Ru4RhCo3 (Pmm2)

The starting structure is that of Ru (P6_3/mmc), with 3/8 of the Ru replaced by Co and 1/8 of the Ru replaced by Rh in one ordered arrangement.

We optimised the atoms and lattice with plane-wave PBEsol in VASP, keeping the symmetry. For comparison we relaxed it with the machine-learned potential SevenNet-l3i5.

Computing times, on virtual CPUs of a shared server
Method | k-points | One run
PBEsol (VASP) | 15×10×5 | 3.1 min on 16 CPUs
SevenNet-l3i5 | n/a | under 1 s on 1 CPU
One run is the wall time to compute the 8-atom cell from scratch, at fixed geometry with those k-points, plus any analysis of its bands, orbitals and charges, which differs between methods.

The density of states is a broadened average over interpolated bands, and can be 20% or more from the value at the Fermi level itself. The spins were started parallel, and another order may lie lower.

The crystal is orthorhombic (Pmm2). Its primitive cell in fractional coordinates:
a, b, c = 2.635, 4.114, 9.024 Å; α, β, γ = 90°, 90°, 90°
Co 0.5 0 0.6623
Co 0 0 0.4217
Co 0 0.5 0.0831
Ru 0.5 0.5 0.8313
Ru 0 0 0.9169
Ru 0 0.5 0.583
Ru 0.5 0.5 0.3347
Rh 0.5 0 0.167

At 0 K, SevenNet-l3i5 finds no imaginary vibration in a supercell of 64 atoms. In PBEsol it is unstable against its elements.

Formation energy (eV/atom): PBEsol gives 0.087, SevenNet-l3i5 gives 0.116
Spin moment per atom (μB): PBEsol gives 0.31
Volume per atom (Å³): PBEsol gives 12.23, SevenNet-l3i5 gives 12.93
Bulk modulus (GPa): SevenNet-l3i5 gives 255
Density of states at E_F (states/eV per atom): PBEsol gives 1.18

It has no band gap in PBEsol, and the states at the Fermi level are mainly Co d and Ru d. In Quantum ESPRESSO, PBEsol gives a spin moment per atom of 0.39 μB.